RuRhAl2 (R-3m)

RuRhAl2 was modelled from RuCoNi2 (R-3m; itself made from Co by substitution) by replacing Ni by Al, then replacing Co by Rh.

PBE: plane-wave DFT (VASP), gave the structure
MACE-MPA-0: machine-learned potential, relaxed for itself

Computing times, on virtual CPUs of a shared server
Method | k-points | One run
PBE (VASP) | 14×14×14 | 2 min on 1 CPU
MACE-MPA-0 | n/a | under 1 s on 1 CPU
One run is the wall time to compute the 4-atom cell from scratch, at fixed geometry with those k-points, plus any analysis of its bands, orbitals and charges, which differs between methods.

The density of states is a broadened average over interpolated bands, and can be 20% or more from the value at the Fermi level itself. The Fermi velocity is from interpolated bands, which at times puts it 10 to 20% too low.

Formation energy (eV/atom): PBE gives −0.538, MACE-MPA-0 gives −0.549
Volume per atom (Å³): PBE gives 14.21, MACE-MPA-0 gives 13.88
Bulk modulus (GPa): PBE gives 179, MACE-MPA-0 gives 155
Density of states at E_F (states/eV per atom): PBE gives 0.72
Shear modulus (GPa): PBE gives 69, MACE-MPA-0 gives 56
Debye temperature from elasticity (K): PBE gives 416, MACE-MPA-0 gives 374
Highest phonon at Γ (cm⁻¹): PBE gives 357, MACE-MPA-0 gives 241
Mean Fermi velocity (10⁵ m/s): PBE gives 4.3

It has no band gap in PBE, and the states at the Fermi level are mainly Ru d and Rh d.

At 0 K, PBE finds no imaginary vibration at the zone centre.

{"space_group": "R-3m (No. 166, hexagonal axes)", "abc_angstrom": [2.878, 2.878, 23.768], "angles": [90, 90, 120], "sites": [["Rh", "3a", 0, 0, 0], ["Al", "6c", 0, 0, 0.2497], ["Ru", "3b", 0, 0, 0.5]]}